Relaxed structures: K2ScInO4

In K2ScInO4, one O atom in 16 (next to 2 In and 1 Sc) was replaced by N, P or S. All runs used one cell of 32 atoms, in which the atoms and the lattice relaxed.

K2ScInO4 (P2/m), relaxed in r2SCAN+rVV10:
{"group": "P2/m", "cell": {"a": 5.636, "b": 3.245, "c": 6.382, "beta": 107.35}, "sites": [["In", "1g", 0.5, 0, 0.5], ["K", "1a", 0, 0, 0], ["K", "1e", 0.5, 0.5, 0], ["O", "2m", 0.2179, 0, 0.6824], ["O", "2n", 0.2655, 0.5, 0.3153], ["Sc", "1f", 0, 0.5, 0.5]]}

N substituting for O (next to 2 In and 1 Sc) in K2ScInO4 (P2/m), 1 in 16, spin-polarized, relaxed in HSE06:
32
Lattice="3.7789 0 6.1141 -5.7028 6.5287 -0.0014 -5.7028 -6.5287 -0.0014" pbc="T T T"
K -8.559 -1.635 -0.003
K -2.856 -1.629 -0.001
K -5.695 0.003 0.005
K -5.695 3.262 0.005
O -4.801 -1.611 1.938
O -4.801 4.876 1.938
N -4.761 -4.897 1.971
O -1.814 -3.253 1.952
O -7.517 -0.011 1.951
O -1.882 -0.001 1.959
O -4.792 1.632 1.952
O -1.882 3.265 1.959
In -3.782 -3.247 3.041
Sc -6.651 -1.638 3.048
Sc -0.949 -1.626 3.049
In -9.485 -0.017 3.04
In -3.833 -0.004 3.054
Sc -6.664 1.632 3.068
Sc -1.051 1.632 3.068
In -3.833 3.268 3.054
O -5.778 -3.282 4.141
O -0.075 0.018 4.142
O -2.8 -4.897 4.19
O -2.839 -1.631 4.163
O -5.771 -0.006 4.173
O -2.856 1.632 4.182
O -5.771 3.271 4.173
O -2.839 4.896 4.163
K -1.943 -3.238 6.105
K -4.746 1.632 6.104
K 0.93 1.632 6.089
K -1.943 6.503 6.105

N substituting for O (next to 2 In and 1 Sc) in K2ScInO4 (P2/m), 1 in 16, spin-polarized, relaxed in PBEsol:
32
Lattice="3.7662 0 6.0603 -5.6928 6.5108 0.0043 -5.6928 -6.5108 0.0043" pbc="T T T"
K -5.687 0.002 0.007
K -8.515 1.628 0.006
K -5.687 3.253 0.007
O -1.8 -3.246 1.921
O -4.805 -1.605 1.908
O -7.492 -0.009 1.925
O -1.867 -0.003 1.93
O -4.791 1.628 1.92
O -1.867 3.258 1.93
O -4.805 4.86 1.908
N -4.772 -4.883 1.965
In -3.782 -3.244 3.013
Sc -6.644 -1.627 3.025
Sc -0.951 -1.628 3.021
In -9.475 -0.012 3.017
In -3.827 -0.004 3.033
Sc -6.653 1.628 3.046
Sc -1.043 1.628 3.042
In -3.827 3.259 3.033
O -5.785 -3.269 4.135
O -2.833 -1.633 4.145
O -0.092 0.014 4.131
O -2.833 4.888 4.145
O -2.791 -4.883 4.175
O -5.775 -0.005 4.158
O -2.852 1.628 4.171
O -5.775 3.261 4.158
K 0.924 1.628 6.04
K -1.939 -3.235 6.061
K -4.776 -1.63 6.065
K 0.917 -1.625 6.061
K -1.939 6.491 6.061

N substituting for O (next to 2 In and 1 Sc) in K2ScInO4 (P2/m), 1 in 16, spin-polarized, relaxed in r2SCAN:
32
Lattice="3.7787 0 6.1088 -5.7028 6.5287 -0.0012 -5.7028 -6.5287 -0.0012" pbc="T T T"
K -8.558 -1.635 -0.002
K -2.856 -1.629 -0.001
K -5.695 0.003 0.003
K -5.695 3.261 0.003
O -1.812 -3.254 1.943
O -4.803 -1.61 1.929
O -7.515 -0.011 1.942
O -4.792 1.632 1.942
O -4.803 4.875 1.929
N -4.768 -4.897 1.965
O -1.879 -0.002 1.95
O -1.879 3.267 1.95
In -3.783 -3.248 3.037
Sc -6.652 -1.636 3.044
Sc -0.949 -1.628 3.045
In -9.486 -0.016 3.036
In -3.832 -0.003 3.052
Sc -6.663 1.632 3.064
Sc -1.045 1.632 3.064
In -3.832 3.268 3.052
O -5.779 -3.281 4.147
O -0.076 0.017 4.148
O -2.801 -4.897 4.192
O -2.838 -1.632 4.167
O -5.773 -0.006 4.177
O -2.856 1.632 4.187
O -5.773 3.27 4.177
O -2.838 4.896 4.167
K -1.943 -3.238 6.101
K -4.748 1.632 6.103
K 0.93 1.632 6.086
K -1.943 6.502 6.101

N substituting for O (next to 2 In and 1 Sc) in K2ScInO4 (P2/m), 1 in 16, spin-polarized, relaxed in r2SCAN+rVV10:
32
Lattice="3.7634 0 6.0796 -5.6801 6.5062 -0.001 -5.6801 -6.5062 -0.001" pbc="T T T"
K -5.672 0.004 0.002
K -5.672 3.25 0.002
N -4.751 -4.88 1.948
O -1.805 -3.242 1.928
O -4.784 -1.605 1.914
O -7.485 -0.011 1.927
O -1.872 -0.003 1.936
O -4.774 1.627 1.926
O -1.872 3.256 1.936
O -4.784 4.858 1.914
In -3.768 -3.237 3.022
Sc -6.626 -1.631 3.03
Sc -0.946 -1.622 3.031
In -9.448 -0.016 3.021
In -3.816 -0.003 3.038
Sc -6.636 1.627 3.05
Sc -1.038 1.627 3.049
In -3.816 3.256 3.038
O -5.755 -3.27 4.134
O -0.075 0.016 4.135
O -2.792 -4.88 4.177
O -2.826 -1.626 4.154
O -5.751 -0.005 4.163
O -2.845 1.627 4.173
O -5.751 3.258 4.163
O -2.826 4.879 4.154
K -1.935 -3.226 6.072
K -4.761 -1.63 6.077
K 0.919 -1.623 6.078
K -4.73 1.627 6.075
K 0.927 1.627 6.06
K -1.935 6.48 6.072

P substituting for O (next to 2 In and 1 Sc) in K2ScInO4 (P2/m), 1 in 16, spin-polarized, relaxed in HSE06:
32
Lattice="3.7924 0 6.2713 -5.7477 6.5814 0.0141 -5.7477 -6.5814 0.0141" pbc="T T T"
K -2.794 1.645 0.049
K -2.957 -1.745 0.088
K -8.704 -1.546 0.102
K -5.723 0.016 0.085
K -5.723 3.274 0.085
P -4.687 -4.936 1.652
O -4.87 -1.583 2.039
O -4.813 1.645 2.041
O -4.87 4.874 2.039
O -1.81 -3.261 2.069
O -7.558 -0.029 2.084
O -1.876 0.02 2.082
O -1.876 3.271 2.082
Sc -6.684 -1.654 3.143
Sc -0.936 -1.637 3.129
In -3.879 0.004 3.125
In -3.879 3.286 3.125
In -3.825 -3.212 3.22
Sc -6.756 1.645 3.197
In -3.825 6.503 3.22
Sc -1.114 1.645 3.305
O -2.816 -4.936 4.315
O -5.85 -3.288 4.329
O -2.903 -1.589 4.257
O -5.814 -0.005 4.274
O -0.102 -0.002 4.315
O -2.862 1.645 4.293
O -5.814 3.296 4.274
O -2.903 4.88 4.257
K -4.62 1.645 6.026
K -2.1 -3.093 6.111
K -2.1 6.384 6.111

P substituting for O (next to 2 In and 1 Sc) in K2ScInO4 (P2/m), 1 in 16, spin-polarized, relaxed in PBEsol:
32
Lattice="3.7764 0 6.2083 -5.7334 6.5641 0.02 -5.7334 -6.5641 0.02" pbc="T T T"
K -2.946 -1.735 0.086
K -8.679 -1.547 0.106
K -5.715 0.019 0.081
K -2.781 1.641 0.051
K -5.715 3.263 0.081
P -4.704 -4.923 1.65
O -1.799 -3.257 2.032
O -4.872 -1.579 1.999
O -1.854 0.02 2.045
O -4.812 1.641 2.002
O -1.854 3.262 2.045
O -4.872 4.861 1.999
O -7.532 -0.025 2.052
Sc -6.666 -1.651 3.122
Sc -0.933 -1.631 3.102
In -3.872 0.008 3.095
In -3.872 3.274 3.095
In -3.821 -3.205 3.192
Sc -6.746 1.641 3.177
In -3.821 6.488 3.192
Sc -1.098 1.641 3.276
O -2.896 -1.579 4.232
O -2.896 4.861 4.232
O -2.799 -4.923 4.304
O -5.856 -3.27 4.322
O -5.815 -0.005 4.255
O -0.122 -0.012 4.302
O -2.854 1.641 4.268
O -5.815 3.287 4.255
K -4.617 1.641 5.989
K -2.094 -3.079 6.063
K -2.094 6.361 6.063

P substituting for O (next to 2 In and 1 Sc) in K2ScInO4 (P2/m), 1 in 16, spin-polarized, relaxed in r2SCAN:
32
Lattice="3.7891 0 6.2568 -5.744 6.5841 0.0149 -5.744 -6.5841 0.0149" pbc="T T T"
K -2.788 1.646 0.046
K -2.956 -1.748 0.082
K -8.7 -1.544 0.097
K -5.719 0.019 0.078
K -5.719 3.273 0.078
P -4.693 -4.938 1.645
O -4.871 -1.582 2.025
O -4.814 1.646 2.025
O -4.871 4.875 2.025
O -1.812 -3.265 2.058
O -7.556 -0.027 2.073
O -1.869 0.018 2.065
O -1.869 3.274 2.065
Sc -6.681 -1.653 3.139
Sc -0.937 -1.639 3.124
In -3.875 0.007 3.115
In -3.875 3.285 3.115
In -3.826 -3.214 3.212
Sc -6.751 1.646 3.203
In -3.826 6.506 3.212
Sc -1.1 1.646 3.291
O -2.815 -4.938 4.319
O -5.847 -3.285 4.333
O -2.901 -1.582 4.253
O -5.813 -0.004 4.276
O -0.103 -0.007 4.318
O -2.854 1.646 4.282
O -5.813 3.296 4.276
O -2.901 4.874 4.253
K -4.593 1.646 6.034
K -2.111 -3.078 6.109
K -2.111 6.37 6.109

P substituting for O (next to 2 In and 1 Sc) in K2ScInO4 (P2/m), 1 in 16, spin-polarized, relaxed in r2SCAN+rVV10:
32
Lattice="3.7694 0 6.2227 -5.7177 6.5621 0.017 -5.7177 -6.5621 0.017" pbc="T T T"
K -2.943 -1.744 0.079
K -8.661 -1.537 0.096
K -5.693 0.019 0.075
K -2.775 1.641 0.05
K -5.693 3.262 0.075
P -4.674 -4.922 1.624
O -1.808 -3.256 2.042
O -4.851 -1.578 2.008
O -1.859 0.016 2.046
O -4.798 1.641 2.006
O -1.859 3.265 2.046
O -4.851 4.859 2.008
O -7.525 -0.025 2.059
Sc -6.654 -1.646 3.125
Sc -0.937 -1.635 3.108
In -3.858 0.009 3.097
In -3.858 3.272 3.097
In -3.813 -3.204 3.198
Sc -6.72 1.641 3.193
In -3.813 6.485 3.198
Sc -1.084 1.641 3.273
O -2.89 -1.573 4.236
O -2.89 4.854 4.236
O -2.808 -4.922 4.305
O -5.82 -3.272 4.323
O -5.788 -0.003 4.263
O -0.102 -0.009 4.306
O -2.839 1.641 4.26
O -5.788 3.284 4.263
K -4.557 1.641 6.017
K -2.109 -3.058 6.084
K -2.109 6.339 6.084

S substituting for O (next to 2 In and 1 Sc) in K2ScInO4 (P2/m), 1 in 16, relaxed in HSE06:
32
Lattice="3.7976 0 6.2309 -5.7388 6.5714 0.0036 -5.7388 -6.5714 0.0036" pbc="T T T"
K -2.809 1.643 0.027
K -2.929 -1.72 0.063
K -8.667 -1.566 0.066
K -5.707 0.01 0.051
K -5.707 3.276 0.051
S -4.769 -4.929 1.683
O -1.812 -3.249 2.049
O -4.838 -1.615 2.016
O -4.824 1.643 2.009
O -4.838 4.901 2.016
O -7.551 -0.037 2.053
O -1.905 -0.004 2.052
O -1.905 3.29 2.052
Sc -6.675 -1.662 3.111
Sc -0.937 -1.623 3.107
In -3.867 0.004 3.11
Sc -6.718 1.643 3.149
In -3.867 3.282 3.11
In -3.789 -3.21 3.176
Sc -1.093 1.643 3.216
In -3.789 6.496 3.176
O -2.838 -4.929 4.249
O -5.805 -0.004 4.24
O -5.805 3.29 4.24
O -5.808 -3.294 4.256
O -2.877 -1.59 4.25
O -0.069 0.009 4.252
O -2.863 1.643 4.254
O -2.877 4.876 4.25
K -2.061 -3.124 6.091
K -4.621 1.643 6.062
K -2.061 6.41 6.091

S substituting for O (next to 2 In and 1 Sc) in K2ScInO4 (P2/m), 1 in 16, relaxed in PBEsol:
32
Lattice="3.7884 0 6.1744 -5.7296 6.5516 0.0063 -5.7296 -6.5516 0.0063" pbc="T T T"
K -2.804 1.638 0.028
K -2.923 -1.712 0.06
K -8.653 -1.564 0.067
K -5.701 0.011 0.05
K -5.701 3.265 0.05
S -4.768 -4.914 1.668
O -1.801 -3.242 2.015
O -4.84 -1.613 1.978
O -7.531 -0.034 2.021
O -1.887 -0.004 2.016
O -4.824 1.638 1.973
O -1.887 3.28 2.016
O -4.84 4.889 1.978
Sc -6.664 -1.657 3.083
Sc -0.934 -1.619 3.077
In -3.863 0.005 3.081
Sc -6.712 1.638 3.128
In -3.863 3.271 3.081
In -3.783 -3.202 3.152
Sc -1.09 1.638 3.194
In -3.783 6.478 3.152
O -2.823 -4.914 4.239
O -5.812 -3.285 4.238
O -2.869 -1.578 4.23
O -5.81 -0.005 4.221
O -0.082 0.009 4.232
O -2.856 1.638 4.234
O -5.81 3.28 4.221
O -2.869 4.854 4.23
K -2.061 -3.111 6.043
K -4.617 1.638 6.017
K -2.061 6.387 6.043

S substituting for O (next to 2 In and 1 Sc) in K2ScInO4 (P2/m), 1 in 16, relaxed in r2SCAN:
32
Lattice="3.7979 0 6.2211 -5.7393 6.5719 0.0035 -5.7393 -6.5719 0.0035" pbc="T T T"
K -5.706 0.011 0.047
K -2.806 1.643 0.027
K -5.706 3.275 0.047
K -2.932 -1.723 0.058
K -8.671 -1.563 0.062
S -4.77 -4.929 1.671
O -1.813 -3.251 2.04
O -4.841 -1.616 2.004
O -7.552 -0.035 2.043
O -1.901 -0.006 2.037
O -4.827 1.643 1.996
O -1.901 3.292 2.037
O -4.841 4.902 2.004
Sc -6.677 -1.661 3.104
Sc -0.938 -1.625 3.101
In -3.867 0.005 3.102
In -3.867 3.281 3.102
In -3.79 -3.211 3.172
Sc -6.719 1.643 3.154
Sc -1.086 1.643 3.21
In -3.79 6.497 3.172
O -2.877 -1.583 4.249
O -5.808 -0.003 4.243
O -2.858 1.643 4.248
O -5.808 3.289 4.243
O -2.877 4.869 4.249
O -2.837 -4.929 4.255
O -5.808 -3.295 4.257
O -0.069 0.009 4.254
K -2.073 -3.11 6.089
K -4.599 1.643 6.064
K -2.073 6.396 6.089

S substituting for O (next to 2 In and 1 Sc) in K2ScInO4 (P2/m), 1 in 16, relaxed in r2SCAN+rVV10:
32
Lattice="3.7824 0 6.1888 -5.7167 6.5489 0.004 -5.7167 -6.5489 0.004" pbc="T T T"
K -5.683 0.012 0.045
K -2.795 1.637 0.027
K -5.683 3.262 0.045
K -2.921 -1.718 0.056
K -8.637 -1.556 0.06
S -4.751 -4.912 1.654
O -1.806 -3.241 2.023
O -4.823 -1.611 1.987
O -7.523 -0.034 2.027
O -1.892 -0.007 2.018
O -4.81 1.637 1.978
O -1.892 3.281 2.018
O -4.823 4.885 1.987
Sc -6.653 -1.655 3.09
Sc -0.936 -1.619 3.086
In -3.853 0.007 3.085
Sc -6.692 1.637 3.142
In -3.853 3.268 3.085
In -3.775 -3.2 3.157
Sc -1.079 1.637 3.192
In -3.775 6.475 3.157
O -2.827 -4.912 4.242
O -5.784 -3.283 4.243
O -2.866 -1.573 4.231
O -5.787 -0.004 4.229
O -0.068 0.009 4.239
O -2.846 1.637 4.229
O -5.787 3.278 4.229
O -2.866 4.848 4.231
K -4.57 1.637 6.042
K -2.071 -3.091 6.063
K -2.071 6.366 6.063
